Relaxed structures: Ca2SeTe

Films of Ca2SeTe with (11-20) faces were cut to different thicknesses. Each has the bulk's composition, and bare surfaces. Indices refer to the conventional cell of the ordered crystal (R3m). The in-plane lattice was held at the bulk's, and all atoms relaxed.

The (11-20) surface of Ca2SeTe (R3m), 4.7 Å film, relaxed in r2SCAN (VASP):
8
Lattice="8.416 -0.0086 0 -2.7339 7.8584 0 0 0 15.3723" pbc="T T F"
Te 4.305 2.919 6.18
Se -1.154 6.739 6.589
Ca 4.037 0.04 6.909
Ca 6.963 4.035 6.966
Ca 8.33 0.105 8.406
Ca 2.67 3.969 8.464
Se 0.213 2.81 8.783
Te 2.938 6.848 9.192

The (11-20) surface of Ca2SeTe (R3m), 4.7 Å film, relaxed in PBEsol (GPAW):
8
Lattice="8.3439 0.0003 0 -2.7023 7.7674 0 0 0 15.3723" pbc="T T F"
Te 4.267 2.906 6.177
Se -1.127 6.648 6.576
Ca 3.997 0.059 6.932
Ca 6.908 3.98 6.991
Ca 8.259 0.096 8.382
Ca 2.646 3.943 8.44
Se 0.224 2.765 8.796
Te 2.916 6.79 9.195

The (11-20) surface of Ca2SeTe (R3m), 7.1 Å film, relaxed in r2SCAN (VASP):
12
Lattice="8.416 -0.0086 0 -2.7339 7.8584 0 0 0 17.7446" pbc="T T F"
Te 4.18 2.983 6.261
Ca 4.036 0.021 6.612
Se -1.211 6.79 6.58
Ca 6.939 4.052 6.793
Se 0.062 2.888 8.872
Ca 2.798 3.787 8.872
Te 3.032 6.842 8.872
Ca -2.475 7.856 8.872
Ca 6.939 4.052 10.952
Ca 4.036 0.021 11.133
Se -1.211 6.79 11.164
Te 4.18 2.983 11.483

The (11-20) surface of Ca2SeTe (R3m), 7.1 Å film, relaxed in PBEsol (GPAW):
12
Lattice="8.3439 0.0003 0 -2.7023 7.7674 0 0 0 17.7446" pbc="T T F"
Te 4.133 2.956 6.281
Ca 4.011 0.021 6.646
Se -1.191 6.72 6.587
Ca 6.866 4.016 6.822
Se 0.059 2.858 8.872
Ca 2.774 3.738 8.872
Te 3.041 6.761 8.872
Ca -2.425 7.765 8.872
Ca 6.866 4.016 10.922
Ca 4.011 0.021 11.099
Se -1.191 6.72 11.157
Te 4.133 2.956 11.464

The (11-20) surface of Ca2SeTe (R3m), 9.5 Å film, relaxed in r2SCAN (VASP):
16
Lattice="8.416 -0.0086 0 -2.7339 7.8584 0 0 0 20.1169" pbc="T T F"
Te 4.155 2.984 6.123
Se -1.202 6.778 6.632
Ca 4.027 0.048 6.653
Ca 6.844 4.06 6.924
Ca 2.767 3.829 8.69
Ca 0.221 0.018 8.843
Se 0.082 2.889 8.888
Te 2.992 6.87 8.941
Te 4.359 2.941 11.176
Se -1.285 6.818 11.229
Ca -1.146 3.947 11.274
Ca 1.4 7.758 11.427
Ca 8.211 0.131 13.193
Se 0.165 2.849 13.485
Ca 2.66 3.977 13.464
Te 2.788 6.913 13.994

The (11-20) surface of Ca2SeTe (R3m), 9.5 Å film, relaxed in PBEsol (GPAW):
16
Lattice="8.3439 0.0003 0 -2.7023 7.7674 0 0 0 20.1169" pbc="T T F"
Te 4.101 2.956 6.152
Se -1.17 6.695 6.646
Ca 4.006 0.051 6.714
Ca 6.747 4.024 7.008
Ca 2.738 3.792 8.696
Ca 0.238 0.017 8.838
Se 0.085 2.853 8.915
Te 3 6.799 8.982
Te 4.351 2.916 11.135
Se -1.266 6.736 11.202
Ca -1.113 3.901 11.279
Ca 1.387 7.675 11.421
Ca 8.098 0.141 13.109
Ca 2.655 3.934 13.403
Se 0.181 2.812 13.471
Te 2.75 6.84 13.965
